Relaxed structures from a DFT study of Y on B's site in BN (F-43m)

They can include metastable forms and reference structures, such as a clean host or a free molecule. Learned potentials proposed many of the starting structures, and made any amorphous part.

A periodic cell (B139N140Y, charge +1, atomic moments summing to 1 μB), relaxed in r2SCAN:
280
Lattice="0 -10.829 -7.2194 10.829 7.2194 0 7.2194 0 10.829" pbc="T T T"
Y 10.832 -3.609 -7.024
N 2.784 -8.047 -6.305
N 1.207 -9.622 -6.066
N 9.624 -4.812 -6.072
B 3.651 -9.001 -5.396
B 1.834 -7.176 -5.401
B 5.416 -7.22 -5.408
B 7.18 -5.438 -5.398
B 8.927 -3.649 -5.346
B 10.87 -1.705 -5.344
N 0.922 -8.056 -4.45
N 4.527 -8.113 -4.494
N 2.723 -6.299 -4.501
N 6.304 -6.325 -4.496
N 4.519 -4.508 -4.509
N 6.317 -2.704 -4.511
N 9.937 -2.718 -4.524
N 2.769 -9.908 -4.447
N 8.06 -4.529 -4.45
B 1.822 -9.002 -3.57
B 3.617 -7.21 -3.597
B 7.213 -7.228 -3.596
B 1.809 -5.407 -3.605
B 5.408 -5.412 -3.598
B 9.003 -5.434 -3.57
B 3.615 -3.61 -3.611
B 7.189 -3.604 -3.579
B 10.827 -3.608 -3.599
B 9.016 -1.796 -3.606
B 10.825 0.034 -3.579
N 2.714 -8.108 -2.688
N 6.319 -8.124 -2.696
N 4.513 -6.313 -2.699
N 8.113 -6.326 -2.688
N 2.715 -4.516 -2.707
N 6.305 -4.51 -2.691
N 9.922 -4.514 -2.705
N 4.522 -2.711 -2.71
N 8.119 -2.703 -2.704
N 11.73 -2.702 -2.706
N 6.317 -0.902 -2.708
N 9.923 -0.898 -2.705
N 8.117 0.9 -2.709
N 11.732 0.92 -2.69
B 3.612 -9.021 -1.796
B 5.415 -7.215 -1.8
B 3.612 -5.414 -1.798
B 7.213 -5.411 -1.795
B 10.829 -5.417 -1.801
B 1.812 -3.628 -1.814
B 5.413 -3.609 -1.796
B 9.022 -3.606 -1.8
B 12.629 -3.61 -1.805
B 3.63 -1.814 -1.816
B 7.217 -1.8 -1.8
B 10.824 -1.799 -1.801
B 5.416 0 -1.806
B 9.016 0.002 -1.801
B 12.632 0.012 -1.791
B 7.214 1.799 -1.809
B 10.823 1.811 -1.796
N 1.08 -1.084 -1.1
N 4.508 -8.113 -0.904
N 8.125 -8.123 -0.9
N 2.705 -6.31 -0.895
N 6.317 -6.307 -0.906
N 9.928 -6.318 -0.902
N 4.52 -4.518 -0.897
N 8.122 -4.508 -0.901
N 11.729 -4.512 -0.905
N 2.749 -2.749 -0.903
N 6.317 -2.706 -0.898
N 9.925 -2.704 -0.902
N 13.523 -2.706 -0.914
N 4.514 -0.904 -0.902
N 8.118 -0.901 -0.899
N 11.726 -0.897 -0.902
N 6.314 0.899 -0.902
N 9.92 0.902 -0.899
N 8.111 2.696 -0.905
N 11.728 2.709 -0.897
N 9.918 4.502 -0.897
B 5.406 -9.014 -0.016
B 3.605 -7.212 0.002
B 7.221 -7.201 -0.016
B 5.417 -5.411 0.001
B 9.028 -5.41 -0.001
B 12.632 -5.417 -0.004
B 3.627 -3.627 0.004
B 7.22 -3.607 0.004
B 10.828 -3.607 -0.002
B 14.419 -3.61 -0.021
B 1.853 -1.857 -0.047
B 5.416 -1.805 0.004
B 9.022 -1.803 0.003
B 12.625 -1.802 -0.004
B 3.62 0.004 -0.001
B 7.215 -0.002 0.003
B 10.823 0.002 0.003
B 5.41 1.798 -0.001
B 9.014 1.798 0.002
B 12.629 1.807 0.007
B 7.182 3.572 -0.004
B 10.817 3.598 0.001
B 8.928 5.319 0.013
N 6.316 -8.076 0.861
N 4.506 -6.306 0.9
N 8.127 -6.31 0.899
N 11.731 -6.318 0.896
N 2.703 -4.51 0.907
N 6.319 -4.51 0.905
N 9.93 -4.508 0.899
N 13.53 -4.514 0.895
N 4.514 -2.708 0.908
N 8.122 -2.706 0.904
N 11.73 -2.705 0.9
N 15.295 -2.704 0.857
N 2.707 -0.89 0.9
N 6.316 -0.904 0.907
N 9.924 -0.901 0.904
N 13.524 -0.895 0.897
N 4.513 0.902 0.909
N 8.116 0.897 0.907
N 11.725 0.905 0.905
N 6.298 2.687 0.907
N 9.915 2.699 0.909
N 8.046 4.437 0.915
N 11.713 4.51 0.901
B 7.193 -8.982 1.748
B 16.198 -3.583 1.747
B 5.407 -7.198 1.792
B 9.034 -7.21 1.797
B 7.225 -5.41 1.804
B 10.834 -5.409 1.797
B 5.418 -3.61 1.809
B 9.027 -3.607 1.804
B 12.632 -3.609 1.799
B 3.615 -1.81 1.812
B 7.221 -1.807 1.809
B 10.828 -1.804 1.804
B 14.417 -1.795 1.79
B 5.417 -0.005 1.812
B 9.021 -0.004 1.809
B 12.626 0.005 1.805
B 7.209 1.789 1.812
B 10.823 1.8 1.811
B 14.434 1.81 1.808
B 8.995 3.565 1.822
B 12.633 3.604 1.811
B 1.902 0.04 1.878
B 10.785 5.317 1.876
N 6.137 -9.749 2.507
N 8.13 -8.114 2.71
N 6.32 -6.313 2.705
N 9.938 -6.307 2.702
N 4.512 -4.512 2.709
N 8.127 -4.511 2.706
N 11.735 -4.509 2.703
N 15.332 -4.518 2.71
N 6.319 -2.71 2.71
N 9.93 -2.707 2.706
N 13.534 -2.706 2.702
N 4.516 -0.907 2.715
N 8.122 -0.906 2.711
N 11.731 -0.902 2.707
N 15.3 -0.858 2.699
N 6.314 0.895 2.717
N 9.924 0.898 2.712
N 13.525 0.913 2.707
N 8.108 2.686 2.723
N 11.727 2.704 2.713
N 13.532 4.513 2.707
N 11.717 6.329 2.697
N 9.904 4.45 2.77
B 9.121 -8.93 3.624
B 7.231 -7.206 3.604
B 10.868 -7.183 3.604
B 5.416 -5.413 3.61
B 9.034 -5.408 3.605
B 12.64 -5.408 3.605
B 7.223 -3.612 3.61
B 10.834 -3.607 3.606
B 14.429 -3.615 3.604
B 5.419 -1.812 3.615
B 9.027 -1.808 3.61
B 12.634 -1.804 3.606
B 16.194 -1.754 3.558
B 3.64 -0.005 3.644
B 7.22 -0.007 3.616
B 10.829 -0.003 3.612
B 14.421 0.018 3.606
B 5.424 1.803 3.625
B 9.021 1.79 3.622
B 12.631 1.804 3.612
B 10.828 3.577 3.641
B 14.44 3.606 3.612
B 12.639 5.406 3.614
N 8.132 -6.312 4.511
N 11.752 -6.298 4.515
N 6.319 -4.514 4.51
N 9.935 -4.511 4.509
N 13.536 -4.513 4.515
N 4.511 -2.712 4.511
N 8.125 -2.711 4.511
N 11.737 -2.707 4.509
N 15.341 -2.72 4.504
N 6.319 -0.908 4.516
N 9.929 -0.906 4.512
N 13.538 -0.902 4.509
N 17.163 -0.9 4.505
N 4.526 0.902 4.532
N 8.121 0.894 4.52
N 11.733 0.899 4.512
N 15.341 0.904 4.511
N 9.925 2.69 4.529
N 13.536 2.707 4.512
N 11.73 4.509 4.515
N 13.535 6.314 4.514
B 7.222 -5.415 5.41
B 10.842 -5.401 5.416
B 5.414 -3.614 5.412
B 9.029 -3.614 5.408
B 12.635 -3.606 5.415
B 7.222 -1.812 5.414
B 10.836 -1.807 5.408
B 14.435 -1.8 5.414
B 5.422 -0.005 5.424
B 9.028 -0.007 5.417
B 12.638 -0.002 5.41
B 16.241 0.006 5.415
B 7.223 1.801 5.422
B 10.831 1.795 5.421
B 14.439 1.805 5.415
B 9.024 3.601 5.426
B 12.637 3.606 5.417
B 14.439 5.407 5.416
N 8.125 -4.523 6.306
N 6.316 -2.714 6.311
N 9.936 -2.714 6.308
N 8.126 -0.909 6.315
N 11.745 -0.904 6.305
N 15.343 -0.904 6.312
N 6.319 0.901 6.32
N 9.932 0.897 6.316
N 13.539 0.901 6.314
N 17.145 0.906 6.318
N 11.733 2.705 6.316
N 15.339 2.706 6.315
N 13.536 4.509 6.316
N 15.338 6.312 6.312
B 7.22 -3.631 7.199
B 9.036 -1.819 7.199
B 12.637 -1.802 7.216
B 7.222 -0.004 7.215
B 10.85 -0.005 7.2
B 14.436 0.001 7.219
B 9.029 1.802 7.217
B 12.637 1.804 7.216
B 16.238 1.805 7.219
B 10.831 3.608 7.217
B 14.438 3.607 7.217
B 16.241 5.408 7.213
N 8.124 -2.755 8.078
N 6.317 -0.905 8.113
N 9.973 -0.909 8.079
N 8.124 0.899 8.115
N 11.738 0.902 8.117
N 9.93 2.707 8.12
N 13.537 2.705 8.117
N 17.141 2.702 8.12
N 15.339 4.509 8.119
B 7.246 -1.852 8.968
B 9.069 -0.032 8.968
B 10.838 1.808 9.016
B 12.634 3.609 9.015
B 16.234 3.6 9.018
B 14.43 5.408 9.014
N 9.935 0.906 9.932
N 11.739 2.711 9.922
N 13.53 4.507 9.921

A periodic cell (B63N64Y, charge +2), relaxed in HSE06:
128
Lattice="-7.2194 0 7.2194 0 7.2194 7.2194 -7.2194 7.2194 0" pbc="T T T"
Y -7.224 7.214 0.376
N -2.707 2.704 2.688
N -4.517 4.515 2.689
N -6.341 6.337 2.665
N -8.105 8.1 2.663
B -3.633 0.008 3.624
B -1.816 1.814 3.597
B -7.214 3.587 3.626
B -3.612 3.609 3.594
B -0.011 3.63 3.623
B -9.043 5.398 3.645
B -5.408 5.406 3.598
B -7.223 7.22 3.611
B -3.592 7.212 3.623
B -5.401 9.039 3.644
N -4.512 2.71 4.493
N -6.317 4.518 4.495
N -2.713 4.509 4.492
N -8.124 6.317 4.503
N -4.521 6.314 4.495
N -9.922 8.125 4.495
N -6.32 8.122 4.503
N -8.127 9.92 4.494
B -3.602 1.811 5.387
B -9.025 3.613 5.418
B -5.411 3.619 5.387
B -1.813 3.601 5.386
B -10.829 5.416 5.417
B -7.217 5.417 5.411
B -3.622 5.409 5.386
B -9.025 7.224 5.411
B -5.42 7.215 5.411
B -7.227 9.022 5.411
B -3.617 9.021 5.417
B -5.419 10.826 5.418
N -6.303 2.724 6.303
N -8.118 4.516 6.311
N -4.514 4.513 6.299
N -9.926 6.322 6.311
N -6.319 6.316 6.309
N -2.727 6.3 6.303
N -11.716 8.138 6.302
N -8.125 8.122 6.309
N -4.519 8.115 6.312
N -9.928 9.927 6.299
N -6.325 9.923 6.311
N -8.141 11.716 6.303
B -5.324 1.897 7.159
B -7.208 3.627 7.209
B -3.614 3.609 7.161
B -1.901 5.322 7.158
B -9.021 5.42 7.217
B -5.42 5.417 7.213
B -10.814 7.233 7.208
B -7.222 7.22 7.216
B -3.63 7.206 7.209
B -9.024 9.022 7.213
B -5.423 9.019 7.217
B -7.235 10.812 7.208
B -3.611 10.828 7.217
N -8.102 2.709 8.108
N -9.926 4.514 8.114
N -6.312 4.518 8.12
N -11.73 6.339 8.109
N -8.122 6.319 8.116
N -4.52 6.31 8.12
N -9.923 8.129 8.12
N -6.321 8.12 8.117
N -2.712 8.099 8.109
N -8.132 9.922 8.12
N -4.517 9.924 8.114
N -6.342 11.729 8.109
N -11.67 9.99 8.16
N -9.992 11.668 8.162
N -13.179 8.481 8.322
N -8.488 13.175 8.323
B -9.028 3.62 9.02
B -5.407 3.655 9.044
B -10.821 5.412 9.02
B -7.223 5.422 9.022
B -3.658 5.405 9.046
B -9.019 7.219 9.022
B -5.424 7.22 9.023
B -10.786 9.033 9.045
B -7.221 9.017 9.022
B -3.622 9.026 9.02
B -9.036 10.783 9.046
B -5.414 10.819 9.02
B -7.182 1.934 9.081
B -1.939 7.179 9.083
B -12.508 7.258 9.08
B -7.262 12.503 9.083
N -8.125 4.513 9.918
N -9.928 6.317 9.918
N -6.319 6.317 9.924
N -8.123 8.121 9.923
N -4.516 8.122 9.918
N -9.922 9.919 9.948
N -6.319 9.926 9.918
N -11.741 11.739 9.948
N -11.679 8.142 9.975
N -13.517 9.981 9.975
N -8.144 11.675 9.977
N -9.986 13.515 9.977
B -9.026 5.416 10.817
B -5.423 5.422 10.835
B -7.221 7.22 10.822
B -9.02 9.017 10.834
B -5.418 9.023 10.817
B -10.832 10.828 10.847
N -8.125 6.315 11.717
N -9.947 8.117 11.715
N -6.317 8.123 11.717
N -11.732 9.929 11.745
N -8.119 9.942 11.717
N -13.545 11.713 11.715
N -9.932 11.729 11.745
N -11.716 13.542 11.716
B -7.205 5.399 12.592
B -9.044 7.234 12.591
B -5.399 7.204 12.593
B -7.236 9.04 12.594
N -8.25 8.245 13.379
N -13.412 13.414 13.381
N -9.949 9.946 13.537
N -11.713 11.711 13.539
B -9.057 9.054 14.389
B -12.604 12.604 14.389

A periodic cell (B63N64Y, charge +1, net moment 1 μB), relaxed in HSE06:
128
Lattice="-7.2194 0 7.2194 0 7.2194 7.2194 -7.2194 7.2194 0" pbc="T T T"
Y -7.222 7.216 0.249
N -2.707 2.705 2.695
N -4.517 4.514 2.695
N -6.335 6.332 2.681
N -8.109 8.106 2.681
B -1.812 1.81 3.603
B -3.612 3.61 3.601
B -0.005 3.622 3.618
B -9.04 5.402 3.638
B -5.412 5.41 3.603
B -7.222 7.219 3.614
B -3.6 7.216 3.618
B -5.405 9.036 3.636
N -4.513 2.709 4.5
N -6.318 4.517 4.502
N -2.711 4.51 4.501
N -8.125 6.316 4.507
N -4.519 6.315 4.502
N -9.924 8.123 4.502
N -6.319 8.122 4.507
N -8.126 9.922 4.502
B -3.605 1.81 5.4
B -9.027 3.617 5.413
B -5.412 3.616 5.401
B -1.812 3.603 5.401
B -10.823 5.414 5.413
B -7.219 5.416 5.413
B -3.619 5.41 5.4
B -9.025 7.222 5.413
B -5.419 7.216 5.413
B -7.224 9.023 5.413
B -3.62 9.025 5.412
B -5.416 10.821 5.413
N -6.312 2.716 6.313
N -8.121 4.515 6.312
N -4.516 4.514 6.304
N -9.926 6.32 6.312
N -6.32 6.317 6.311
N -2.719 6.31 6.313
N -11.723 8.129 6.312
N -8.124 8.121 6.311
N -4.518 8.118 6.312
N -9.927 9.925 6.305
N -6.323 9.924 6.313
N -8.131 11.723 6.314
B -5.329 1.892 7.215
B -7.213 3.621 7.213
B -3.612 3.609 7.2
B -1.897 5.326 7.215
B -9.023 5.418 7.218
B -5.419 5.416 7.213
B -10.82 7.229 7.213
B -7.222 7.219 7.217
B -3.624 7.21 7.213
B -9.025 9.022 7.213
B -5.42 9.021 7.218
B -7.231 10.818 7.213
B -3.612 10.829 7.216
N -8.108 2.707 8.11
N -9.927 4.513 8.116
N -6.315 4.517 8.119
N -11.733 6.333 8.11
N -8.123 6.318 8.117
N -4.52 6.312 8.119
N -9.924 8.126 8.119
N -6.321 8.12 8.117
N -2.711 8.105 8.111
N -8.129 9.922 8.119
N -4.516 9.925 8.116
N -11.679 9.982 8.13
N -9.985 11.676 8.132
N -6.336 11.732 8.11
N -13.229 8.43 8.35
N -8.439 13.223 8.356
B -9.027 3.615 9.021
B -5.405 3.639 9.033
B -10.826 5.413 9.021
B -7.222 5.418 9.021
B -3.644 5.401 9.034
B -9.023 7.219 9.021
B -5.421 7.22 9.021
B -10.802 9.037 9.034
B -7.222 9.02 9.021
B -3.618 9.025 9.021
B -9.04 10.797 9.034
B -5.416 10.823 9.021
B -1.906 7.18 9.087
B -12.539 7.26 9.085
B -14.4 9.121 9.084
B -7.262 12.535 9.087
N -8.125 4.512 9.919
N -9.928 6.316 9.919
N -6.319 6.317 9.921
N -8.124 8.122 9.921
N -4.515 8.123 9.919
N -9.926 9.923 9.936
N -6.319 9.926 9.919
N -11.738 11.734 9.936
N -11.684 8.134 9.972
N -13.526 9.976 9.972
N -8.138 11.681 9.972
N -9.979 13.522 9.972
B -9.027 5.414 10.82
B -5.418 5.415 10.825
B -7.222 7.219 10.822
B -3.625 7.223 10.837
B -9.026 9.023 10.825
B -5.417 9.025 10.82
B -10.832 10.829 10.837
B -7.218 10.816 10.837
N -8.124 6.317 11.719
N -9.955 8.119 11.705
N -6.319 8.122 11.718
N -11.732 9.929 11.738
N -8.122 9.952 11.705
N -13.541 11.706 11.706
N -9.932 11.729 11.738
N -11.707 13.539 11.704
B -9.059 7.242 12.586
B -7.244 9.056 12.586
B -14.418 12.603 12.587
B -12.603 14.418 12.586
N -8.284 8.281 13.348
N -13.377 13.379 13.348
N -9.956 9.953 13.534
N -11.707 11.705 13.535
B -9.066 9.064 14.39
B -12.596 12.595 14.39

A periodic cell (B63N64Y), relaxed in HSE06:
128
Lattice="-7.2194 0 7.2194 0 7.2194 7.2194 -7.2194 7.2194 0" pbc="T T T"
Y -7.219 7.222 0.035
B -1.805 3.609 1.804
N -2.706 2.705 2.704
N -4.514 4.513 2.703
N -6.325 6.324 2.701
N -8.114 8.113 2.701
B -1.805 1.804 3.61
B -3.61 3.609 3.609
B -5.415 5.414 3.61
B -7.22 7.218 3.613
B -3.608 7.221 3.612
B -5.407 9.031 3.624
B -7.218 10.83 3.612
N -4.513 2.706 4.51
N -6.315 4.512 4.51
N -2.707 4.512 4.51
N -8.124 6.315 4.513
N -4.514 6.314 4.51
N -9.926 8.123 4.51
N -6.316 8.122 4.511
N -8.124 9.925 4.51
B -3.609 1.804 5.414
B -9.031 3.622 5.408
B -5.415 3.61 5.414
B -1.805 3.608 5.414
B -10.815 5.407 5.408
B -7.218 5.414 5.415
B -3.612 5.413 5.414
B -9.024 7.22 5.415
B -5.416 7.217 5.414
B -7.221 9.022 5.414
B -3.624 9.03 5.407
B -5.408 10.814 5.408
N -6.322 2.706 6.321
N -8.122 4.514 6.314
N -4.514 4.512 6.312
N -9.924 6.316 6.314
N -6.318 6.317 6.315
N -2.707 6.321 6.321
N -11.733 8.116 6.321
N -8.122 8.121 6.316
N -4.515 8.121 6.314
N -9.926 9.925 6.311
N -6.318 9.923 6.313
N -8.117 11.732 6.321
B -7.218 3.613 7.219
B -9.024 5.414 7.22
B -5.415 5.414 7.218
B -10.825 7.22 7.219
B -7.22 7.218 7.219
B -3.615 7.216 7.219
B -9.025 9.023 7.218
B -5.416 9.023 7.219
B -10.829 10.829 7.221
B -7.221 10.824 7.219
B -3.61 10.828 7.216
B -12.575 9.083 7.262
B -9.084 12.573 7.262
N -8.114 2.705 8.113
N -9.927 4.511 8.121
N -6.315 4.514 8.121
N -11.733 6.324 8.113
N -8.122 6.317 8.119
N -4.515 6.314 8.121
N -9.925 8.123 8.122
N -6.318 8.121 8.118
N -2.707 8.113 8.113
N -8.125 9.923 8.121
N -4.513 9.925 8.121
N -11.688 9.97 8.122
N -9.97 11.687 8.124
N -6.325 11.733 8.113
N -13.301 8.357 8.349
N -8.361 13.297 8.352
B -10.828 5.414 9.023
B -7.221 5.414 9.023
B -9.024 7.217 9.023
B -5.416 7.22 9.023
B -10.816 9.032 9.032
B -7.219 9.023 9.023
B -3.611 9.023 9.023
B -12.626 10.842 9.032
B -9.033 10.813 9.032
B -5.416 10.827 9.023
B -10.845 12.624 9.033
B -12.572 7.266 9.082
B -14.392 9.085 9.083
B -7.268 12.571 9.084
B -9.087 14.39 9.084
N -8.125 4.511 9.923
N -9.927 6.314 9.924
N -6.316 6.314 9.921
N -8.124 8.122 9.921
N -4.513 8.123 9.923
N -9.927 9.925 9.926
N -6.315 9.925 9.923
N -11.732 11.73 9.926
N -11.687 8.123 9.97
N -13.535 9.97 9.969
N -8.126 11.686 9.969
N -9.972 13.532 9.97
B -9.024 5.414 10.827
B -5.408 5.407 10.816
B -7.22 7.218 10.823
B -9.032 9.03 10.816
B -5.415 9.023 10.827
B -10.829 10.828 10.829
B -7.222 10.827 10.83
B -9.033 12.625 10.845
B -10.831 14.435 10.831
N -8.117 6.321 11.728
N -9.967 8.124 11.691
N -6.323 8.116 11.727
N -11.731 9.926 11.73
N -8.125 9.966 11.69
N -13.534 11.691 11.691
N -9.928 11.729 11.73
N -11.692 13.532 11.69
B -9.078 7.261 12.577
B -7.262 9.077 12.576
B -14.397 12.579 12.576
B -12.58 14.396 12.576
N -8.343 8.341 13.306
N -13.315 13.315 13.305
N -9.967 9.965 13.532
N -11.692 11.691 13.532
B -9.081 9.078 14.392
B -12.578 12.578 14.391

A periodic cell (B63N64Y, charge +1, net moment 1 μB), relaxed in HSE06:
128
Lattice="-7.2194 0 7.2194 0 7.2194 7.2194 -7.2194 7.2194 0" pbc="T T T"
B -3.601 3.6 0.012
B -3.615 1.811 1.81
B -5.414 3.61 1.814
B -1.81 3.614 1.809
B -3.608 5.414 1.813
N -2.712 2.713 2.709
N -4.518 4.519 2.707
N -6.331 6.328 2.707
N -8.127 8.123 2.714
B -3.607 0.013 3.606
B -5.413 1.816 3.605
B -1.812 1.812 3.615
B -7.223 3.61 3.618
B -3.614 3.614 3.613
B -0.012 3.603 3.603
B -9.033 5.411 3.628
B -5.418 5.418 3.617
B -1.814 5.414 3.606
B -7.227 7.226 3.619
B -3.613 7.223 3.615
B -5.414 9.029 3.625
N -4.516 2.712 4.513
N -6.319 4.517 4.513
N -2.711 4.518 4.514
N -8.127 6.319 4.515
N -4.517 6.319 4.513
N -9.93 8.129 4.515
N -6.321 8.125 4.515
N -8.128 9.931 4.516
B -5.332 0.005 5.327
B -3.608 1.817 5.412
B -9.027 3.619 5.414
B -5.418 3.618 5.417
B -1.815 3.61 5.412
B -10.796 5.404 5.403
B -7.221 5.418 5.419
B -3.618 5.418 5.417
B -9.023 7.224 5.416
B -5.42 7.22 5.419
B -7.225 9.023 5.417
B -3.621 9.026 5.414
B -5.405 10.795 5.403
N -6.324 2.713 6.322
N -8.125 4.516 6.317
N -4.517 4.517 6.316
N -9.925 6.317 6.314
N -6.321 6.32 6.318
N -2.713 6.325 6.326
N -11.736 8.116 6.319
N -8.125 8.124 6.317
N -4.517 8.124 6.318
N -9.928 9.93 6.316
N -6.318 9.926 6.315
N -8.112 11.742 6.323
B -7.223 3.618 7.223
B -3.617 3.611 7.222
B -12.545 5.332 7.212
B -9.022 5.417 7.222
B -5.419 5.418 7.22
B -10.82 7.223 7.216
B -7.221 7.221 7.22
B -3.62 7.223 7.226
B -9.025 9.026 7.218
B -5.417 9.022 7.223
B -7.222 10.822 7.218
Y -7.148 14.315 7.192
B -12.595 9.089 7.259
B -9.099 12.589 7.267
N -8.124 2.716 8.122
N -9.93 4.517 8.124
N -6.32 4.516 8.123
N -11.738 6.326 8.108
N -8.124 6.319 8.121
N -4.518 6.318 8.124
N -9.928 8.124 8.12
N -6.32 8.124 8.121
N -2.717 8.123 8.125
N -8.124 9.929 8.121
N -4.518 9.931 8.125
N -11.699 9.963 8.124
N -9.97 11.693 8.126
N -6.328 11.743 8.108
N -13.346 8.344 8.329
N -8.367 13.334 8.357
B -5.413 3.623 9.029
B -7.223 5.416 9.021
B -3.628 5.411 9.032
B -9.025 7.22 9.023
B -5.417 7.223 9.022
B -10.818 9.032 9.031
B -7.22 9.025 9.024
B -9.034 10.815 9.033
B -12.591 7.27 9.087
B -14.419 9.083 9.079
B -7.274 12.587 9.099
B -9.093 14.418 9.09
N -8.128 4.517 9.926
N -9.929 6.319 9.925
N -6.316 6.316 9.922
N -8.123 8.123 9.925
N -4.518 8.129 9.927
N -9.928 9.925 9.928
N -6.319 9.931 9.925
N -11.732 11.728 9.923
N -11.698 8.126 9.962
N -13.539 9.965 9.964
N -8.128 11.692 9.968
N -9.975 13.537 9.973
B -5.404 5.404 10.795
B -7.218 7.221 10.818
B -9.03 9.029 10.821
B -10.828 10.825 10.829
N -8.114 6.322 11.73
N -9.96 8.123 11.7
N -6.32 8.117 11.728
N -11.73 9.922 11.73
N -8.124 9.958 11.701
N -13.523 11.688 11.685
N -9.924 11.727 11.731
N -11.689 13.522 11.685
B -7.216 5.336 12.543
B -9.079 7.263 12.595
B -7.258 9.079 12.597
N -13.224 13.242 13.21
N -8.311 8.315 13.355
N -9.96 9.958 13.538
N -11.689 11.688 13.519
B -9.07 9.071 14.419

A periodic cell (B63N64Y, charge +2, net moment 2 μB), relaxed in HSE06:
128
Lattice="-7.2194 0 7.2194 0 7.2194 7.2194 -7.2194 7.2194 0" pbc="T T T"
B -3.621 3.618 0.011
Y -7.283 7.304 0.17
B -3.617 1.807 1.81
B -1.81 3.616 1.811
B -3.602 5.408 1.806
N -2.704 2.701 2.698
N -4.511 4.509 2.698
N -6.325 6.324 2.683
N -8.104 8.104 2.683
B -3.619 0 3.62
B -1.809 1.806 3.609
B -7.202 3.604 3.608
B -3.608 3.606 3.604
B -0.005 3.62 3.623
B -9.034 5.404 3.634
B -5.406 5.403 3.604
B -1.808 5.404 3.6
B -7.215 7.214 3.615
B -3.605 7.199 3.611
B -5.405 9.034 3.638
N -4.508 2.704 4.503
N -6.312 4.511 4.503
N -2.707 4.506 4.503
N -8.12 6.314 4.507
N -4.514 6.31 4.503
N -9.921 8.12 4.504
N -6.315 8.119 4.507
N -8.123 9.919 4.504
B -1.864 7.198 5.34
B -3.598 1.805 5.403
B -9.031 3.634 5.409
B -5.401 3.616 5.397
B -1.807 3.597 5.405
B -10.823 5.416 5.415
B -7.214 5.416 5.412
B -3.617 5.4 5.399
B -9.02 7.22 5.414
B -5.418 7.213 5.412
B -7.222 9.019 5.415
B -3.636 9.029 5.409
B -5.418 10.822 5.417
N -6.312 2.705 6.313
N -8.12 4.512 6.311
N -4.512 4.509 6.305
N -9.923 6.317 6.314
N -6.316 6.314 6.311
N -2.709 6.309 6.312
N -11.721 8.124 6.316
N -8.121 8.119 6.312
N -4.514 8.118 6.311
N -9.925 9.921 6.307
N -6.319 9.921 6.314
N -8.127 11.718 6.316
B -7.211 3.624 7.211
B -3.606 3.606 7.2
B -9.021 5.418 7.22
B -5.415 5.414 7.212
B -10.814 7.223 7.216
B -7.219 7.217 7.217
B -3.625 7.208 7.211
B -9.021 9.019 7.214
B -5.42 9.019 7.22
B -12.539 9.099 7.217
B -7.225 10.813 7.216
B -9.098 12.54 7.224
N -8.106 2.698 8.106
N -9.924 4.51 8.12
N -6.313 4.512 8.118
N -11.726 6.325 8.117
N -8.12 6.315 8.118
N -4.514 6.311 8.118
N -9.922 8.123 8.121
N -6.318 8.118 8.118
N -2.701 8.105 8.106
N -8.125 9.92 8.12
N -4.512 9.922 8.12
N -11.68 9.975 8.133
N -9.978 11.676 8.13
N -6.327 11.723 8.116
N -8.394 13.24 8.339
N -13.223 8.409 8.358
B -5.402 3.638 9.034
B -7.22 5.417 9.021
B -3.636 5.401 9.033
B -9.021 7.216 9.019
B -5.418 7.218 9.021
B -10.798 9.033 9.031
B -7.218 9.019 9.019
B -9.034 10.8 9.029
B -5.411 10.82 9.025
B -12.54 7.234 9.083
B -14.399 9.112 9.098
B -7.243 12.543 9.076
B -9.109 14.389 9.09
N -8.122 4.509 9.921
N -9.925 6.312 9.922
N -6.317 6.315 9.924
N -8.123 8.121 9.922
N -4.511 8.12 9.92
N -9.926 9.925 9.931
N -6.314 9.922 9.922
N -11.735 11.735 9.935
N -11.684 8.135 9.969
N -13.522 9.973 9.971
N -8.134 11.683 9.968
N -9.973 13.523 9.97
B -5.416 5.414 10.827
B -7.22 7.217 10.816
B -9.029 9.026 10.806
B -5.406 9.024 10.818
B -10.832 10.831 10.835
N -8.123 6.316 11.723
N -9.96 8.132 11.698
N -6.318 8.119 11.723
N -11.734 9.931 11.737
N -8.135 9.956 11.699
N -13.54 11.709 11.711
N -9.931 11.732 11.736
N -11.71 13.538 11.71
B -7.201 9.079 12.558
B -14.418 12.594 12.599
B -12.596 14.412 12.596
N -8.363 8.359 13.258
N -13.388 13.386 13.375
N -9.962 9.961 13.522
N -11.71 11.708 13.537
B -9.098 9.094 14.427
B -12.6 12.596 14.412
